Ni3PdIn4 (Im-3m)

This crystal was derived from PdIn (Pm-3m) by replacing 75% of the Pd by Ni in an ordered pattern.

r2SCAN: meta-GGA DFT (VASP), gave the structure
PET-OMAD-S: machine-learned potential, relaxed for itself

Computing times, on virtual CPUs of a shared Intel Xeon server
Method | k-points | One run
r2SCAN (VASP) | 8×8×8 | 3.4 min on 2 CPUs
SCAN (VASP) | 8×8×8 | 9.5 min on 1 CPU
HSE06 (VASP) | 6×6×6 | 11 min on 16 CPUs
PET-OMAD-S | n/a | under 1 s on 1 CPU
One run is the wall time to compute the 8-atom cell from scratch, at fixed geometry with those k-points, plus any analysis of its bands, orbitals and charges, which differs between methods. HSE06 (VASP) takes its exact exchange from every second k-point along each axis.

r2SCAN: This metal's shear constants change too much with the k-mesh or smearing to give. The properties listed below are for a state with no moment on Ni. The thermal expansion is from quasi-harmonic theory to first order, for the perfect crystal. Against 74 measured crystals, r2SCAN's mean coefficient was typically 10% off, and one time in ten 30% or more. PBEsol's was no worse, at 9% and 21%. The phonons were computed in supercells, with k-meshes of their own and a smearing of 0.3 eV. The learned potential's expansion is only a rough guide: typically 10% off PBEsol's, and at times a third or more. A metal's electrons add a small part, which the learned potential leaves out. The heat capacity is that of harmonic phonons and any free electrons at the static lattice, with the work of expansion. Against 65 measured crystals, the heat capacity in r2SCAN or PBEsol was typically 1.5% off, and one time in ten 5% or more.

Method | Formation energy (eV/atom) | Volume per atom (Å³) | Mean linear thermal expansion coefficient at 300 K (10⁻⁶/K) | Heat capacity at constant pressure at 300 K (J/(K·mol of atoms))
r2SCAN | −0.212 | 15.83 | 18.5 | 25.7
PET-OMAD-S | n/a | 15.58 | 18.9 | 25.3

It has no band gap in r2SCAN, and the states at the Fermi level are mainly Ni d. It has none in HSE06 either.

At 0 K, r2SCAN finds no imaginary vibration at the zone centre. Its r2SCAN energy of mixing from PdIn and NiIn in the Pm-3m structure is +25 meV/atom.

Cubic, Im-3m (No. 229), with a = 6.328 Å
Ni 6b (0, 0, 1/2)
Pd 2a (0, 0, 0)
In 8c (1/4, 1/4, 1/4)